Relaxed structures: Zr5Al2C3

In Zr5Al2C3, one Zr atom in 15 (site 3 of 3) was replaced by Ti, Hf or W. All runs used one cell of 30 atoms, in which the atoms and the lattice relaxed.

Ti substituting for Zr (site 3 of 3) in Zr5Al2C3 (C2/m), 1 in 15, relaxed in PBEsol:
30
Lattice="4.9292 -2.846 -0.0002 -4.9292 -2.846 -0.0002 0 1.8959 -17.0739" pbc="T T T"
C -1.615 -0.934 -17.015
C 1.615 -0.934 -17.015
C 0 1.863 -17.014
Ti 0 -0.002 -15.933
Zr -1.643 -2.848 -15.776
Zr 1.643 -2.848 -15.776
Al -3.42 -1.976 -13.518
Al 3.42 -1.976 -13.518
Al 0 -1.742 -13.519
Zr -1.643 -2.846 -11.158
Zr 1.643 -2.846 -11.158
Zr 0 0 -11.095
C 0 -3.784 -9.956
C -1.653 -0.955 -9.956
C 1.653 -0.955 -9.956
Zr -3.284 -1.897 -8.552
Zr 0 -1.9 -8.552
Zr 3.284 -1.897 -8.552
C -1.643 -2.847 -7.149
C 1.643 -2.847 -7.149
C 0 -0.001 -7.146
Zr 0 -3.795 -5.968
Zr -1.643 -0.95 -5.968
Zr 1.643 -0.95 -5.968
Al -3.283 -1.898 -3.58
Al 0 -1.898 -3.574
Al 3.283 -1.898 -3.58
Zr 0 -3.803 -1.209
Zr -1.651 -0.944 -1.208
Zr 1.651 -0.944 -1.208

Hf substituting for Zr (site 3 of 3) in Zr5Al2C3 (C2/m), 1 in 15, relaxed in PBEsol:
30
Lattice="4.946 -2.8557 -0.0002 -4.946 -2.8557 -0.0002 0 1.9027 -17.1413" pbc="T T T"
C -1.641 -0.948 -17.127
C 1.641 -0.948 -17.127
C 0 1.893 -17.127
Zr -1.649 -2.857 -15.876
Zr 1.649 -2.857 -15.876
Hf 0 -0.001 -15.911
Al -3.338 -1.928 -13.534
Al 0 -1.857 -13.534
Al 3.338 -1.928 -13.534
Zr -1.649 -2.856 -11.16
Zr 1.649 -2.856 -11.16
Zr 0 0 -11.14
C 0 -3.805 -9.977
C -1.652 -0.954 -9.977
C 1.652 -0.954 -9.977
Zr -3.297 -1.904 -8.575
Zr 0 -1.905 -8.575
Zr 3.297 -1.904 -8.575
C -1.649 -2.856 -7.172
C 1.649 -2.856 -7.172
C 0 -0.001 -7.171
Zr 0 -3.808 -5.997
Zr -1.649 -0.953 -5.996
Zr 1.649 -0.953 -5.996
Al -3.298 -1.904 -3.612
Al 0 -1.905 -3.61
Al 3.298 -1.904 -3.612
Zr 0 -3.813 -1.246
Zr -1.654 -0.949 -1.246
Zr 1.654 -0.949 -1.246

W substituting for Zr (site 3 of 3) in Zr5Al2C3 (C2/m), 1 in 15, relaxed in PBEsol:
30
Lattice="4.9252 -2.844 0 -4.9252 -2.844 0 0 1.8961 -16.9373" pbc="T T T"
C -1.602 -0.925 -16.854
C 1.602 -0.925 -16.854
C 0 1.85 -16.854
W 0 0 -15.802
Zr -1.642 -2.844 -15.598
Zr 1.642 -2.844 -15.598
Al -3.473 -2.004 -13.436
Al 3.473 -2.004 -13.436
Al 0 -1.678 -13.435
Zr -1.642 -2.844 -11.118
Zr 1.642 -2.844 -11.118
Zr 0 0 -11.017
C 0 -3.775 -9.899
C -1.656 -0.956 -9.899
C 1.656 -0.956 -9.899
Zr -3.28 -1.894 -8.496
Zr 0 -1.9 -8.496
Zr 3.28 -1.894 -8.496
C -1.642 -2.844 -7.095
C 1.642 -2.844 -7.095
C 0 0.001 -7.09
Zr 0 -3.79 -5.909
Zr -1.641 -0.949 -5.909
Zr 1.641 -0.949 -5.909
Al -3.282 -1.896 -3.546
Al 0 -1.897 -3.526
Al 3.282 -1.896 -3.546
Zr 0 -3.821 -1.179
Zr -1.667 -0.933 -1.179
Zr 1.667 -0.933 -1.179
